Relaxed structures: CuInO2

In CuInO2, every In atom was replaced by Al or Y. Each began in the structure of CuInO2, and the atoms and the lattice relaxed within its symmetry.

CuInO2 (P63/mmc), relaxed in PBEsol (VASP):
{"group": "P6_3/mmc", "cell": {"a": 3.31, "c": 11.537}, "sites": [["Cu", "2c", "1/3", "2/3", 0.25], ["In", "2a", 0, 0, 0], ["O", "4f", "1/3", "2/3", 0.0919]]}

CuInO2 (P63/mmc), relaxed in PBE+D2 (Quantum ESPRESSO):
{"group": "P6_3/mmc", "cell": {"a": 3.337, "c": 11.526}, "sites": [["Cu", "2c", "1/3", "2/3", 0.25], ["In", "2a", 0, 0, 0], ["O", "4f", "1/3", "2/3", 0.0909]]}

CuInO2 (P63/mmc), relaxed in WC (SIESTA):
{"group": "P6_3/mmc", "cell": {"a": 3.329, "c": 11.579}, "sites": [["Cu", "2c", "1/3", "2/3", 0.25], ["In", "2a", 0, 0, 0], ["O", "4f", "1/3", "2/3", 0.0917]]}

CuAlO2 (P63/mmc), relaxed in PBEsol (VASP):
{"group": "P6_3/mmc", "cell": {"a": 2.851, "c": 11.285}, "sites": [["Al", "2a", 0, 0, 0], ["Cu", "2c", "1/3", "2/3", 0.25], ["O", "4f", "1/3", "2/3", 0.0856]]}

CuAlO2 (P63/mmc), relaxed in PBE+D2 (Quantum ESPRESSO):
{"group": "P6_3/mmc", "cell": {"a": 2.864, "c": 11.381}, "sites": [["Al", "2a", 0, 0, 0], ["Cu", "2c", "1/3", "2/3", 0.25], ["O", "4f", "1/3", "2/3", 0.0855]]}

CuYO2 (P63/mmc), relaxed in PBEsol (VASP):
{"group": "P6_3/mmc", "cell": {"a": 3.512, "c": 11.286}, "sites": [["Cu", "2c", "1/3", "2/3", 0.25], ["O", "4f", "1/3", "2/3", 0.09], ["Y", "2a", 0, 0, 0]]}

CuYO2 (P63/mmc), relaxed in PBE+D2 (Quantum ESPRESSO):
{"group": "P6_3/mmc", "cell": {"a": 3.507, "c": 11.377}, "sites": [["Cu", "2c", "1/3", "2/3", 0.25], ["O", "4f", "1/3", "2/3", 0.0903], ["Y", "2a", 0, 0, 0]]}

CuYO2 (P63/mmc), held on the lattice of CuInO2, relaxed in PBEsol (VASP):
{"group": "P6_3/mmc", "cell": {"a": 3.31, "c": 11.537}, "sites": [["Cu", "2c", "1/3", "2/3", 0.25], ["O", "4f", "1/3", "2/3", 0.0946], ["Y", "2a", 0, 0, 0]]}

CuYO2 (P63/mmc), held on the lattice of CuInO2, relaxed in PBE+D2 (Quantum ESPRESSO):
{"group": "P6_3/mmc", "cell": {"a": 3.333, "c": 11.524}, "sites": [["Cu", "2c", "1/3", "2/3", 0.25], ["O", "4f", "1/3", "2/3", 0.094], ["Y", "2a", 0, 0, 0]]}

CuYO2 (P63/mmc), held on the lattice of CuInO2, relaxed in WC (SIESTA):
{"group": "P6_3/mmc", "cell": {"a": 3.329, "c": 11.579}, "sites": [["Cu", "2c", "1/3", "2/3", 0.25], ["O", "4f", "1/3", "2/3", 0.0939], ["Y", "2a", 0, 0, 0]]}
